Monoclinic Hf2SeS3 from first principles

Hf2SeS3 was derived from HfS2 (P-3m1) by replacing 25% of the S by Se in an ordered pattern.

We optimised the atoms and lattice with plane-wave PBE+D3(BJ) in GPAW, keeping the symmetry. We then ran the hybrid HSE06@PBE (GPAW) and LDA (VASP) on the result. For comparison we relaxed it with the machine-learned potential PET-MAD-S 1.6+D3(BJ).

Computing times, on virtual CPUs of a shared server
Method | k-points | One run
PBE+D3(BJ) (GPAW) | 7×7×7 | 2.7 min on 2 CPUs
LDA (VASP) | 7×7×7 | not given
HSE06@PBE (GPAW) | 4×4×4 | 5.4 min on 2 CPUs
PET-MAD-S 1.6+D3(BJ) | n/a | under 1 s on 1 CPU
One run is the wall time to compute the 6-atom cell from scratch, at fixed geometry with those k-points, plus any analysis of its bands, orbitals and charges, which differs between methods.

The formation energy's elemental references include the S8 molecule.

The crystal is monoclinic (Cm). Its primitive cell in extended XYZ format, in Å:
6
Lattice="-1.817 3.1472 0 -5.4435 -3.1428 -0.0001 3.6303 -0.0022 5.852" pbc="T T T"
Se 1.814 1.047 4.253
S -1.814 1.051 4.434
S -5.452 -1.05 1.476
S -1.809 -1.044 1.468
Hf 0.011 0.006 0.044
Hf -3.641 -0.004 0.03

Property | Method and value
Band gap (eV) | PBE+D3(BJ) gives 0.67, HSE06@PBE gives 1.50, LDA gives 0.54
Formation energy (eV/atom) | PBE+D3(BJ) gives −1.610, PET-MAD-S 1.6+D3(BJ) gives −1.811
Volume per atom (Å³) | PBE+D3(BJ) gives 22.28, PET-MAD-S 1.6+D3(BJ) gives 23.09
Bulk modulus (GPa) | PET-MAD-S 1.6+D3(BJ) gives 36
Harmonic-mean hole mass (m_e) | PBE+D3(BJ) gives 0.39, LDA gives 0.37

In PBE+D3(BJ) the gap is nearly direct in this ordered cell; the valence edge is mainly S p and Se p; the conduction edge is mainly Hf d.

At 0 K, PET-MAD-S 1.6+D3(BJ) finds no imaginary vibration in a supercell of 48 atoms.